Crystal record: Li2BaSrH6 (P4/mmm)

Li2BaSrH6 was modelled from Li2BaSrF6 (P4/mmm; itself made from LiBaH3 by substitution) by replacing F by H.

The geometry is from PBEsol (VASP, 520 eV cutoff) under symmetry constraints. Single-point runs followed with the hybrid PBE0@PBE (GPAW). Values from the machine-learned potential PET-MAD-S 1.6 follow a separate relaxation.

Computing times, on virtual CPUs of a shared server
Method | k-points | One run
PBEsol (VASP) | 7×7×4 | not given
PBE0@PBE (GPAW) | 4×4×2 | 53 s on 2 CPUs
PET-MAD-S 1.6 | n/a | under 1 s on 1 CPU
One run is the wall time to compute the 10-atom cell from scratch, at fixed geometry with those k-points, plus any analysis of its bands, orbitals and charges, which differs between methods.

data_Li2BaSrH6
_symmetry_space_group_name_H-M 'P4/mmm'
_symmetry_Int_Tables_number 123
_cell_length_a 3.856
_cell_length_b 3.856
_cell_length_c 7.731
_cell_angle_alpha 90
_cell_angle_beta 90
_cell_angle_gamma 90
loop_
_atom_site_label
_atom_site_fract_x
_atom_site_fract_y
_atom_site_fract_z
Li1 0.5 0.5 0.2611
H1 0 0.5 0.2616
H2 0.5 0.5 0
H3 0.5 0.5 0.5
Sr1 0 0 0.5
Ba1 0 0 0

Li has 6 H at 1.85 to 2.02 Å.

At 0 K, PET-MAD-S 1.6 finds no imaginary vibration in a supercell of 40 atoms.

Band gap (eV): PBEsol gives 1.73, PBE0@PBE gives 3.61
Formation energy (eV/atom): PBEsol gives −0.565, PET-MAD-S 1.6 gives −0.598
Volume per atom (Å³): PBEsol gives 11.50, PET-MAD-S 1.6 gives 11.86
Bulk modulus (GPa): PET-MAD-S 1.6 gives 37
Harmonic-mean electron mass (m_e): PBEsol gives 0.372

In PBEsol the gap is nearly direct; the valence edge is mainly H s; the conduction edge is mainly Ba d.